Monoclinic Y2TaNbO8 from first principles

The starting structure is that of YNbO4 (C2/c), with 1/2 of the Nb replaced by Ta in one ordered arrangement.

We optimised the atoms and lattice with plane-wave PBEsol in VASP, keeping the symmetry. We then ran the hybrid HSE06@PBE (GPAW) on the result. For comparison we relaxed it with the machine-learned potential MACE-MPA-0.

Computing times, on virtual CPUs of a shared server
Method | k-points | One run
PBEsol (VASP) | 6×6×7 | not given
HSE06@PBE (GPAW) | 3×3×4 | 5.4 min on 8 CPUs
MACE-MPA-0 | n/a | under 1 s on 1 CPU
One run is the wall time to compute the 12-atom cell from scratch, at fixed geometry with those k-points, plus any analysis of its bands, orbitals and charges, which differs between methods.

In PBEsol, the conduction edge lies off the points of symmetry and was only roughly located, which at times puts the electron mass 10% or more off.

Band gap (eV): PBEsol gives 3.63, HSE06@PBE gives 5.65
Formation energy (eV/atom): PBEsol gives −3.335, MACE-MPA-0 gives −3.349
Volume per atom (Å³): PBEsol gives 12.08, MACE-MPA-0 gives 12.75
Bulk modulus (GPa): MACE-MPA-0 gives 142
Harmonic-mean electron mass (m_e): PBEsol gives 2.598
Harmonic-mean hole mass (m_e): PBEsol gives 1.81

In PBEsol the gap is indirect; the valence edge is mainly O p; the conduction edge is mainly Nb d. With 7×7×9 k-points in place of 6×6×7, PBEsol gives a harmonic-mean electron mass of 2.872 m_e.

At 0 K, MACE-MPA-0 finds no imaginary vibration in a supercell of 24 atoms.

The crystal is monoclinic (C2). Its primitive cell in extended XYZ format, in Å:
12
Lattice="5.4498 2.2734 2.6342 -5.4498 2.2734 2.6342 0 -5.0467 0.0001" pbc="T T T"
O -0.332 -1.483 3.899
O -0.332 0.983 1.369
O 0.339 -1.55 1.327
O 0.339 1.05 3.942
O -2.293 0.925 3.465
O -2.293 -1.425 1.803
O 2.302 1.102 1.802
O 2.302 -1.602 3.467
Y -4.025 2.273 2.634
Y 4.023 -0.25 2.634
Nb -1.129 -0.25 2.634
Ta 1.099 2.273 2.634

Y has 8 O at 2.28 to 2.43 Å; Ta has 6 O at 1.87 to 2.31 Å; Nb has 6 O at 1.85 to 2.36 Å.